Relaxed structures: Ba2SiSe4

One point defect at a time was put into Ba2SiSe4: Si vacancy; Ba vacancy (8-fold site). The perfect cell has 28 atoms. Its lattice was held, and the atoms relaxed.

Ba2SiSe4 (Ama2), relaxed in PBEsol (GPAW):
{"group": "Ama2", "cell": {"a": 10.475, "b": 10.845, "c": 7.661}, "sites": [["Ba", "4a", 0, 0, 0.9978], ["Ba", "4b", 0.25, 0.1857, 0.4371], ["Se", "4b", 0.25, 0.0884, 0.8179], ["Se", "4b", 0.25, 0.4199, 0.7349], ["Se", "8c", 0.0689, 0.2899, 0.1234], ["Si", "4b", 0.25, 0.2758, 0.9563]]}

Ba2SiSe4 (Ama2), relaxed in GAM (VASP):
{"group": "Ama2", "cell": {"a": 10.834, "b": 11.318, "c": 7.835}, "sites": [["Ba", "4a", 0, 0, 0.9946], ["Ba", "4b", 0.25, 0.1795, 0.4375], ["Se", "4b", 0.25, 0.0943, 0.8224], ["Se", "4b", 0.25, 0.4151, 0.7407], ["Se", "8c", 0.0761, 0.2859, 0.1201], ["Si", "4b", 0.25, 0.2749, 0.9552]]}

A neutral Si vacancy in Ba2SiSe4 (Ama2), 28-atom cell, relaxed in r2SCAN (VASP):
27
Lattice="0 0 7.7359 10.6092 0 0 0 11.0241 0" pbc="T T T"
Se 0.812 3.386 0.691
Se 4.493 3.386 0.691
Se 6.074 7.732 1.127
Se 9.84 7.732 1.127
Se 2.652 10.029 1.38
Se 7.957 0.829 1.714
Se 7.957 4.453 2.371
Ba 2.652 1.803 3.045
Si 7.957 2.406 3.382
Ba 7.957 9.07 3.485
Ba 5.336 5.521 3.767
Ba 10.578 5.521 3.767
Se 2.652 8.691 3.883
Se 6.059 2.244 4.646
Se 9.855 2.244 4.646
Se 0.628 8.349 5.269
Se 4.677 8.349 5.269
Se 2.652 4.648 5.364
Se 7.957 6.261 5.803
Se 2.652 1.106 6.077
Se 7.957 9.801 6.506
Si 2.652 3.123 7.092
Ba 7.957 3.311 7.159
Si 7.957 7.774 7.546
Ba 0.095 10.935 7.523
Ba 5.21 10.935 7.523
Ba 2.652 7.171 7.556

A neutral Si vacancy in Ba2SiSe4 (Ama2), 28-atom cell, relaxed in PBEsol (GPAW):
27
Lattice="0 0 7.6606 10.4751 0 0 0 10.8454 0" pbc="T T T"
Se 0.77 3.306 0.7
Se 4.467 3.306 0.7
Se 5.964 7.62 1.124
Se 9.749 7.62 1.124
Se 2.619 9.828 1.423
Se 7.856 0.804 1.661
Se 7.856 4.438 2.303
Ba 2.619 1.804 3.035
Si 7.856 2.391 3.332
Ba 7.856 8.931 3.455
Ba 5.258 5.457 3.722
Ba 10.455 5.457 3.722
Se 2.619 8.553 3.842
Se 5.948 2.219 4.596
Se 9.764 2.219 4.596
Se 0.573 8.233 5.243
Se 4.665 8.233 5.243
Se 2.619 4.548 5.285
Se 7.856 6.153 5.697
Se 2.619 1.001 6.016
Se 7.856 9.687 6.436
Si 2.619 3.03 7.028
Ba 7.856 3.242 7.057
Ba 2.619 7.032 7.451
Si 7.856 7.648 7.466
Ba 0.09 10.755 7.499
Ba 5.148 10.755 7.499

A neutral Si vacancy in Ba2SiSe4 (Ama2), 28-atom cell, relaxed in GAM (VASP):
27
Lattice="0 0 7.8347 10.8339 0 0 0 11.318 0" pbc="T T T"
Se 0.864 3.47 0.683
Se 4.553 3.47 0.683
Se 6.242 7.93 1.162
Se 10.009 7.93 1.162
Se 2.708 10.344 1.343
Se 8.125 0.871 1.75
Se 8.125 4.507 2.448
Ba 2.708 1.841 3.021
Si 8.125 2.443 3.439
Ba 8.125 9.361 3.498
Ba 5.479 5.634 3.862
Ba 10.772 5.634 3.862
Se 2.708 8.897 3.952
Se 6.231 2.294 4.714
Se 10.02 2.294 4.714
Se 0.697 8.548 5.309
Se 4.72 8.548 5.309
Se 2.708 4.818 5.475
Se 8.125 6.428 5.938
Se 2.708 1.24 6.119
Se 8.125 9.993 6.609
Si 2.708 3.25 7.172
Ba 8.125 3.422 7.274
Ba 0.118 11.222 7.539
Ba 5.299 11.222 7.539
Ba 2.708 7.414 7.674
Si 8.125 7.966 7.671
